Relaxed structures: CuAl6

One point defect at a time was put into CuAl6: Cu-on-Al antisite (site 3 of 3); Cu vacancy; B interstitial. The perfect cell has 35 atoms. Its lattice was held, and the atoms relaxed.

A neutral Cu-on-Al antisite (site 3 of 3) in CuAl6 (C2/m), 35-atom cell, relaxed in PBEsol (VASP):
35
Lattice="2.4787 0 -6.4621 -5.9893 -6.9404 -0.0426 -5.9893 6.9404 -0.0426" pbc="T T T"
Al -5.355 -2.769 -6.094
Al 0.61 -1.388 -6.115
Al -5.355 -0.008 -6.094
Al 0.612 1.392 -6.066
Al -5.377 2.772 -6.109
Al -9.23 -0.004 -5.065
Al -3.226 -4.169 -5.029
Al -3.226 1.393 -5.029
Al -3.241 4.168 -5.023
Al -3.217 -1.388 -4.854
Al -0.859 -2.764 -4.151
Al -6.849 -1.388 -4.184
Al -0.859 -0.012 -4.151
Al -6.855 1.392 -4.185
Al -0.866 2.772 -4.142
Cu -4.746 -5.541 -3.268
Cu -4.746 2.765 -3.268
Cu -4.742 5.552 -3.268
Cu -4.755 -2.776 -3.239
Cu -4.755 0 -3.239
Al -2.645 -4.085 -2.378
Al -8.641 -2.796 -2.411
Al -8.641 0.02 -2.411
Al -2.645 1.308 -2.378
Cu -2.565 -1.388 -2.295
Al -6.284 4.174 -1.554
Al -6.284 -4.17 -1.536
Al -6.299 -1.388 -1.531
Al -0.295 -0.01 -1.511
Al -6.284 1.394 -1.536
Al -4.134 -2.741 -0.484
Al -10.129 -1.388 -0.494
Al -4.134 -0.035 -0.484
Al -10.116 1.4 -0.5
Al -4.127 2.765 -0.457

A neutral Cu vacancy in CuAl6 (C2/m), 35-atom cell, relaxed in PBEsol (VASP):
{"group": "C2/m", "cell": {"a": 11.979, "b": 13.881, "c": 6.921, "beta": 110.58}, "sites": [["Al", "4i", 0.0716, 0.5, 0.2309], ["Al", "4i", 0.1427, 0, 0.9418], ["Al", "4i", 0.2075, 0.5, 0.6377], ["Al", "8j", 0.0688, 0.1004, 0.2356], ["Al", "8j", 0.0728, 0.3016, 0.2308], ["Al", "8j", 0.1412, 0.3999, 0.9338], ["Al", "8j", 0.1416, 0.2002, 0.9388], ["Al", "8j", 0.2002, 0.0993, 0.6403], ["Al", "8j", 0.2047, 0.3002, 0.6386], ["Cu", "4h", 0, 0.2041, 0.5], ["Cu", "4h", 0, 0.4008, 0.5]]}

A neutral B interstitial in CuAl6 (C2/m), 35-atom cell, relaxed in PBEsol (VASP):
36
Lattice="2.4787 0 -6.4621 -5.9893 -6.9404 -0.0426 -5.9893 6.9404 -0.0426" pbc="T T T"
Al -5.344 -2.777 -6.127
Al -5.346 0 -6.116
Al -5.344 2.777 -6.127
Al 0.67 -1.458 -5.951
Al 0.67 1.458 -5.951
Al -3.215 -4.139 -4.985
Al -3.238 -1.385 -5.024
Al -9.162 0 -4.997
Al -3.238 1.385 -5.024
Al -3.215 4.139 -4.985
Al -6.872 -1.403 -4.193
Al -6.872 1.403 -4.193
Al -0.891 -2.771 -4.125
Al -0.909 0 -4.133
Al -0.891 2.771 -4.125
Cu -4.83 0 -3.414
Cu -4.789 -5.546 -3.335
Cu -4.783 -2.788 -3.309
Cu -4.783 2.788 -3.309
Cu -4.789 5.546 -3.335
Al -8.66 -2.747 -2.378
Al -2.728 -1.477 -2.432
Al -8.668 0 -2.374
Al -2.728 1.477 -2.432
Al -8.66 2.747 -2.378
Al -6.243 -1.387 -1.56
Al -6.243 1.387 -1.56
Al -6.231 -4.14 -1.543
Al -0.072 0 -1.529
Al -6.231 4.14 -1.543
B -2.136 0 -1.016
Al -4.148 -2.807 -0.404
Al -10.103 -1.409 -0.434
Al -4.189 0 -0.395
Al -10.103 1.409 -0.434
Al -4.148 2.807 -0.404
